Relaxed structures: TaNb5C3Se6

In TaNb5C3Se6, every Se atom was replaced by S or Te. Each began in the structure of TaNb5C3Se6, and the atoms and the lattice relaxed within its symmetry.

TaNb5C3Se6 (Cm), relaxed in BEEF-vdW (VASP):
{"group": "Cm", "cell": {"a": 5.779, "b": 10.009, "c": 9.816, "beta": 101.21}, "sites": [["C", "2a", 0.1697, 0.5, 0.0008], ["C", "4b", 0.1655, 0.1653, 0.0008], ["Nb", "2a", 0.2944, 0, 0.8793], ["Nb", "4b", 0.0397, 0.3333, 0.1201], ["Nb", "4b", 0.293, 0.3328, 0.8793], ["Se", "2a", 0.3982, 0.5, 0.6916], ["Se", "2a", 0.4348, 0, 0.3082], ["Se", "4b", 0.398, 0.1667, 0.6912], ["Se", "4b", 0.4353, 0.3335, 0.3082], ["Ta", "2a", 0.04, 0, 0.1212]]}

TaNb5C3S6 (Cm), relaxed in rVV10 (our DFT code):
{"group": "Cm", "cell": {"a": 5.743, "b": 9.946, "c": 8.801, "beta": 102.65}, "sites": [["C", "2a", 0.163, 0.5, 0.9991], ["C", "4b", 0.1681, 0.165, 0.9992], ["Nb", "2a", 0.0473, 0, 0.1398], ["Nb", "4b", 0.0464, 0.3336, 0.1397], ["Nb", "4b", 0.2872, 0.3333, 0.8619], ["S", "2a", 0.3903, 0.5, 0.6701], ["S", "2a", 0.4445, 0, 0.3308], ["S", "4b", 0.3886, 0.1662, 0.6701], ["S", "4b", 0.4443, 0.3333, 0.3303], ["Ta", "2a", 0.2859, 0, 0.8578]]}

TaNb5C3S6 (Cm), relaxed in BEEF-vdW (VASP):
{"group": "Cm", "cell": {"a": 5.697, "b": 9.866, "c": 9.24, "beta": 101.96}, "sites": [["C", "2a", 0.1698, 0.5, 0.0007], ["C", "4b", 0.1654, 0.1652, 0.0007], ["Nb", "2a", 0.2885, 0, 0.8681], ["Nb", "4b", 0.0437, 0.3333, 0.1304], ["Nb", "4b", 0.2894, 0.3335, 0.8681], ["S", "2a", 0.3948, 0.5, 0.6873], ["S", "2a", 0.4374, 0, 0.312], ["S", "4b", 0.395, 0.1667, 0.6877], ["S", "4b", 0.4386, 0.3337, 0.312], ["Ta", "2a", 0.0451, 0, 0.1341]]}

TaNb5C3S6 (Cm), relaxed in HSE06+D3(BJ) (our DFT code):
{"group": "Cm", "cell": {"a": 5.595, "b": 9.687, "c": 8.426, "beta": 102.83}, "sites": [["C", "2a", 0.1702, 0.5, 0.0005], ["C", "4b", 0.1652, 0.165, 0.0005], ["Nb", "2a", 0.2832, 0, 0.8559], ["Nb", "4b", 0.0472, 0.3331, 0.1418], ["Nb", "4b", 0.2865, 0.334, 0.856], ["S", "2a", 0.386, 0.5, 0.6599], ["S", "2a", 0.4466, 0, 0.3389], ["S", "4b", 0.3866, 0.1667, 0.6611], ["S", "4b", 0.447, 0.3333, 0.3391], ["Ta", "2a", 0.0492, 0, 0.1478]]}

TaNb5C3Te6 (Cm), relaxed in rVV10 (our DFT code):
{"group": "Cm", "cell": {"a": 5.99, "b": 10.375, "c": 10.228, "beta": 101.27}, "sites": [["C", "2a", 0.1709, 0.5, 0.001], ["C", "4b", 0.1651, 0.1647, 0.001], ["Nb", "2a", 0.2993, 0, 0.8885], ["Nb", "4b", 0.0372, 0.3333, 0.1114], ["Nb", "4b", 0.2945, 0.3317, 0.8885], ["Ta", "2a", 0.0369, 0, 0.1104], ["Te", "2a", 0.3945, 0.5, 0.6839], ["Te", "2a", 0.4385, 0, 0.3163], ["Te", "4b", 0.3941, 0.1667, 0.6826], ["Te", "4b", 0.4391, 0.3335, 0.3163]]}

TaNb5C3Te6 (Cm), relaxed in BEEF-vdW (VASP):
{"group": "Cm", "cell": {"a": 5.94, "b": 10.288, "c": 10.477, "beta": 101.16}, "sites": [["C", "2a", 0.1704, 0.5, 0.0009], ["C", "4b", 0.1652, 0.1649, 0.0009], ["Nb", "2a", 0.2992, 0, 0.8915], ["Nb", "4b", 0.037, 0.3333, 0.1084], ["Nb", "4b", 0.2948, 0.3319, 0.8915], ["Ta", "2a", 0.0368, 0, 0.1076], ["Te", "2a", 0.3952, 0.5, 0.6929], ["Te", "2a", 0.438, 0, 0.3072], ["Te", "4b", 0.3948, 0.1667, 0.6918], ["Te", "4b", 0.4382, 0.3334, 0.3073]]}

TaNb5C3Te6 (Cm), relaxed in HSE06+D3(BJ) (our DFT code):
{"group": "Cm", "cell": {"a": 5.793, "b": 10.042, "c": 9.734, "beta": 101.4}, "sites": [["C", "2a", 0.1638, 0.5, 0.9993], ["C", "4b", 0.1678, 0.1653, 0.9993], ["Nb", "2a", 0.0369, 0, 0.1165], ["Nb", "4b", 0.0397, 0.3323, 0.1165], ["Nb", "4b", 0.2947, 0.3333, 0.8838], ["Ta", "2a", 0.2947, 0, 0.884], ["Te", "2a", 0.3912, 0.5, 0.6736], ["Te", "2a", 0.4419, 0, 0.3262], ["Te", "4b", 0.3915, 0.1668, 0.6736], ["Te", "4b", 0.4421, 0.3333, 0.327]]}

TaNb5C3Te6 (Cm), held on the lattice of TaNb5C3Se6, relaxed in r2SCAN+D3(BJ) (our DFT code):
{"group": "Cm", "cell": {"a": 5.753, "b": 9.966, "c": 9.256, "beta": 101.96}, "sites": [["C", "2a", 0.1701, 0.5, 0.0009], ["C", "4b", 0.1654, 0.1651, 0.0009], ["Nb", "2a", 0.2947, 0, 0.8777], ["Nb", "4b", 0.0408, 0.3333, 0.122], ["Nb", "4b", 0.2914, 0.3322, 0.8779], ["Ta", "2a", 0.0407, 0, 0.1214], ["Te", "2a", 0.3862, 0.5, 0.6595], ["Te", "2a", 0.4467, 0, 0.3407], ["Te", "4b", 0.3861, 0.1667, 0.6583], ["Te", "4b", 0.4471, 0.3335, 0.3408]]}

TaNb5C3Te6 (Cm), held on the lattice of TaNb5C3Se6, relaxed in rVV10 (our DFT code):
{"group": "Cm", "cell": {"a": 5.825, "b": 10.089, "c": 9.355, "beta": 102.02}, "sites": [["C", "2a", 0.17, 0.5, 0.0009], ["C", "4b", 0.1655, 0.1652, 0.0009], ["Nb", "2a", 0.295, 0, 0.8783], ["Nb", "4b", 0.0407, 0.3333, 0.1214], ["Nb", "4b", 0.2914, 0.3321, 0.8784], ["Ta", "2a", 0.0405, 0, 0.1207], ["Te", "2a", 0.3859, 0.5, 0.6591], ["Te", "2a", 0.4473, 0, 0.3413], ["Te", "4b", 0.3857, 0.1667, 0.6579], ["Te", "4b", 0.4474, 0.3335, 0.3413]]}

TaNb5C3Te6 (Cm), held on the lattice of TaNb5C3Se6, relaxed in BEEF-vdW (VASP):
{"group": "Cm", "cell": {"a": 5.779, "b": 10.009, "c": 9.817, "beta": 101.24}, "sites": [["C", "2a", 0.1637, 0.5, 0.9992], ["C", "4b", 0.1678, 0.1653, 0.9992], ["Nb", "2a", 0.0366, 0, 0.1172], ["Nb", "4b", 0.0399, 0.3322, 0.1172], ["Nb", "4b", 0.2945, 0.3333, 0.8829], ["Ta", "2a", 0.2948, 0, 0.8837], ["Te", "2a", 0.3909, 0.5, 0.6704], ["Te", "2a", 0.4426, 0, 0.3294], ["Te", "4b", 0.3907, 0.1666, 0.6704], ["Te", "4b", 0.4428, 0.3333, 0.3304]]}

TaNb5C3Te6 (Cm), held on the lattice of TaNb5C3Se6, relaxed in HSE06+D3(BJ) (our DFT code):
{"group": "Cm", "cell": {"a": 5.661, "b": 9.806, "c": 8.922, "beta": 102.26}, "sites": [["C", "2a", 0.1691, 0.5, 0.0005], ["C", "4b", 0.1657, 0.1656, 0.0005], ["Nb", "2a", 0.2928, 0, 0.8744], ["Nb", "4b", 0.0418, 0.3333, 0.1252], ["Nb", "4b", 0.2906, 0.3324, 0.8744], ["Ta", "2a", 0.0421, 0, 0.1253], ["Te", "2a", 0.3833, 0.5, 0.6515], ["Te", "2a", 0.4506, 0, 0.349], ["Te", "4b", 0.3831, 0.1667, 0.6506], ["Te", "4b", 0.4499, 0.3332, 0.349]]}
